La2SeSTe4 (Amm2)

The starting structure is a calculated one from the Open Quantum Materials Database.

The geometry is from r2SCAN+D3(BJ) (our DFT code, 500 eV cutoff) under symmetry constraints. Values from rVV10 (our DFT code) follow a separate relaxation.

Computing times, on virtual CPUs of a shared AMD EPYC server
Method | k-points | One run
r2SCAN+D3(BJ) (our DFT code) | 9×8×8 | 2.4 min on 2 CPUs
r2SCAN+D3(BJ) (VASP) | 9×8×8 | not given
rVV10 (our DFT code) | 9×8×8 | 3.4 min on 1 CPU
MS0 (VASP) | 9×8×8 | not given
r2SCAN (our DFT code) | 9×8×8 | 2.2 min on 2 CPUs
HSE06+D3(BJ) (our DFT code) | 9×8×8 | 3.4 min on 16 CPUs
One run is the wall time to compute the 8-atom cell from scratch, at fixed geometry with those k-points, plus any analysis of its bands, orbitals and charges, which differs between methods.

The formation energy's elemental references include the S8 molecule. The density of states is a broadened average over interpolated bands, and can be 20% or more from the value at the Fermi level itself. The k-mesh alone can make changes of about 3% in the density of states, so its trend here is hardly resolved.

The crystal is orthorhombic (Amm2). Its primitive cell in POSCAR format:
La2SeSTe4
1.0
-4.2634 0 0
0 4.3002 0
0 -2.1501 -12.7383
S Se Te La
1 1 4 2
Direct
0.5 0.4767 0.9534
0 0.8851 0.7701
0 0.2548 0.5096
0 0.607 0.214
0.5 0.1073 0.2147
0.5 0.7551 0.5103
0 0.0019 0.0038
0.5 0.3614 0.7228

Property | r2SCAN+D3(BJ) | rVV10
Formation energy (eV/atom) | −1.492 | −1.288
Volume per atom (Å³) | 29.19 | 30.47
Density of states at E_F (states/eV per atom) | 0.16 | 0.18

It has no band gap in r2SCAN+D3(BJ), and the states at the Fermi level are mainly Te p. It has none in HSE06+D3(BJ) either.